Relaxed structures: InSnSb

In InSnSb, one In atom in 9 was replaced by Mg, Zn or Pb. All runs used one cell of 27 atoms, in which the atoms and the lattice relaxed.

InSnSb (P3m1), relaxed in r2SCAN:
{"group": "P3m1", "cell": {"a": 4.325, "c": 5.495}, "sites": [["In", "1a", 0, 0, 0.0002], ["Sb", "1b", "1/3", "2/3", 0.3397], ["Sn", "1c", "2/3", "1/3", 0.6334]]}

InSnSb (P3m1), relaxed in PBEsol:
{"group": "P3m1", "cell": {"a": 4.266, "c": 5.438}, "sites": [["In", "1a", 0, 0, 0.9991], ["Sb", "1b", "1/3", "2/3", 0.3351], ["Sn", "1c", "2/3", "1/3", 0.6391]]}

Mg substituting for In in InSnSb (P3m1), 1 in 9, relaxed in r2SCAN:
{"group": "R3m", "cell": {"a": 12.949, "c": 16.449}, "sites": [["In", "3a", 0, 0, 0.3312], ["In", "3a", 0, 0, 0.6665], ["In", "18c", 0.0009, 0.3341, 0.3327], ["Mg", "3a", 0, 0, 0.0121], ["Sb", "9b", 0.2205, 0.441, 0.7797], ["Sb", "9b", 0.2217, 0.1109, 0.7797], ["Sb", "9b", 0.2222, 0.1111, 0.4445], ["Sn", "9b", 0.1081, 0.2163, 0.8808], ["Sn", "9b", 0.111, 0.5555, 0.2108], ["Sn", "9b", 0.1111, 0.2221, 0.2092]]}

Mg substituting for In in InSnSb (P3m1), 1 in 9, relaxed in PBEsol:
{"group": "R3m", "cell": {"a": 12.795, "c": 16.236}, "sites": [["In", "3a", 0, 0, 0.3305], ["In", "3a", 0, 0, 0.6647], ["In", "18c", 0.0022, 0.3336, 0.6654], ["Mg", "3a", 0, 0, 0.0131], ["Sb", "9b", 0.2198, 0.4396, 0.7806], ["Sb", "9b", 0.2213, 0.1107, 0.7772], ["Sb", "9b", 0.222, 0.444, 0.1089], ["Sn", "9b", 0.1072, 0.2144, 0.883], ["Sn", "9b", 0.1095, 0.5547, 0.8788], ["Sn", "9b", 0.111, 0.5555, 0.2113]]}

Zn substituting for In in InSnSb (P3m1), 1 in 9, relaxed in r2SCAN:
{"group": "R3m", "cell": {"a": 12.936, "c": 16.336}, "sites": [["In", "3a", 0, 0, 0.3309], ["In", "3a", 0, 0, 0.6688], ["In", "18c", 0.0015, 0.3336, 0.3333], ["Sb", "9b", 0.2211, 0.1106, 0.445], ["Sb", "9b", 0.222, 0.111, 0.11], ["Sb", "9b", 0.222, 0.111, 0.7818], ["Sn", "9b", 0.1102, 0.2204, 0.8814], ["Sn", "9b", 0.1104, 0.2208, 0.2083], ["Sn", "9b", 0.1106, 0.2213, 0.5459], ["Zn", "3a", 0, 0, 0.0033]]}

Zn substituting for In in InSnSb (P3m1), 1 in 9, relaxed in PBEsol:
{"group": "R3m", "cell": {"a": 12.773, "c": 16.102}, "sites": [["In", "3a", 0, 0, 0.3295], ["In", "3a", 0, 0, 0.6698], ["In", "18c", 0.0003, 0.3375, 0.9993], ["Sb", "9b", 0.2205, 0.1103, 0.4433], ["Sb", "9b", 0.222, 0.111, 0.1066], ["Sb", "9b", 0.2222, 0.4444, 0.4476], ["Sn", "9b", 0.1096, 0.2191, 0.8849], ["Sn", "9b", 0.1102, 0.2203, 0.5486], ["Sn", "9b", 0.1103, 0.2206, 0.2091], ["Zn", "3a", 0, 0, 0.0049]]}

Pb substituting for In in InSnSb (P3m1), 1 in 9, relaxed in r2SCAN:
{"group": "R3m", "cell": {"a": 12.979, "c": 16.572}, "sites": [["In", "3a", 0, 0, 0.3348], ["In", "3a", 0, 0, 0.6642], ["In", "18c", 0.0023, 0.3349, 0.6666], ["Pb", "3a", 0, 0, 0], ["Sb", "9b", 0.2216, 0.4432, 0.1135], ["Sb", "9b", 0.2221, 0.1111, 0.1165], ["Sb", "9b", 0.2222, 0.4444, 0.4443], ["Sn", "9b", 0.1094, 0.5547, 0.2095], ["Sn", "9b", 0.1098, 0.5549, 0.8803], ["Sn", "9b", 0.1106, 0.2212, 0.8764]]}

Pb substituting for In in InSnSb (P3m1), 1 in 9, relaxed in PBEsol:
{"group": "R3m", "cell": {"a": 12.804, "c": 16.35}, "sites": [["In", "3a", 0, 0, 0.3402], ["In", "3a", 0, 0, 0.6536], ["In", "18c", 0.0169, 0.3481, 0.6661], ["Pb", "3a", 0, 0, 0.0044], ["Sb", "9b", 0.2195, 0.4391, 0.1132], ["Sb", "9b", 0.2198, 0.1099, 0.1242], ["Sb", "9b", 0.2219, 0.4437, 0.4329], ["Sn", "9b", 0.103, 0.5515, 0.2075], ["Sn", "9b", 0.1053, 0.5527, 0.8916], ["Sn", "9b", 0.1056, 0.2112, 0.8724]]}
